Relaxed structures: Cr2OSBr2

In Cr2OSBr2 at 1 GPa, every S atom was replaced by Se or Te. Each began in the structure of Cr2OSBr2, and the atoms and the lattice relaxed at 1 GPa within its symmetry.

Cr2OSeBr2 (Pmmn), at 1 GPa, spin-polarized, relaxed in r2SCAN+rVV10:
{"group": "Pmmn", "origin": 2, "cell": {"a": 3.383, "b": 4.71, "c": 15.154}, "sites": [["Br", "2a", 0.25, 0.25, 0.4246], ["Br", "2a", 0.25, 0.25, 0.9253], ["Cr", "2b", 0.25, 0.75, 0.1987], ["Cr", "2b", 0.25, 0.75, 0.6941], ["O", "2a", 0.25, 0.25, 0.725], ["Se", "2a", 0.25, 0.25, 0.1901]]}

Cr2OSeBr2 (Pmmn), at 1 GPa, spin-polarized, relaxed in rVV10:
{"group": "Pmmn", "origin": 2, "cell": {"a": 3.413, "b": 4.808, "c": 14.931}, "sites": [["Br", "2a", 0.25, 0.25, 0.4284], ["Br", "2a", 0.25, 0.25, 0.9262], ["Cr", "2b", 0.25, 0.75, 0.2037], ["Cr", "2b", 0.25, 0.75, 0.6934], ["O", "2a", 0.25, 0.25, 0.722], ["Se", "2a", 0.25, 0.25, 0.1861]]}

Cr2OTeBr2 (Pmmn), at 1 GPa, spin-polarized, relaxed in r2SCAN+rVV10:
{"group": "Pmmn", "origin": 2, "cell": {"a": 3.329, "b": 5.192, "c": 14.831}, "sites": [["Br", "2a", 0.25, 0.25, 0.4353], ["Br", "2a", 0.25, 0.25, 0.9183], ["Cr", "2b", 0.25, 0.75, 0.2173], ["Cr", "2b", 0.25, 0.75, 0.6854], ["O", "2a", 0.25, 0.25, 0.7118], ["Te", "2a", 0.25, 0.25, 0.172]]}

Cr2OTeBr2 (Pmmn), at 1 GPa, spin-polarized, relaxed in rVV10:
{"group": "Pmmn", "origin": 2, "cell": {"a": 3.374, "b": 5.302, "c": 14.631}, "sites": [["Br", "2a", 0.25, 0.25, 0.4408], ["Br", "2a", 0.25, 0.25, 0.9191], ["Cr", "2b", 0.25, 0.75, 0.2209], ["Cr", "2b", 0.25, 0.75, 0.6826], ["O", "2a", 0.25, 0.25, 0.71], ["Te", "2a", 0.25, 0.25, 0.1738]]}
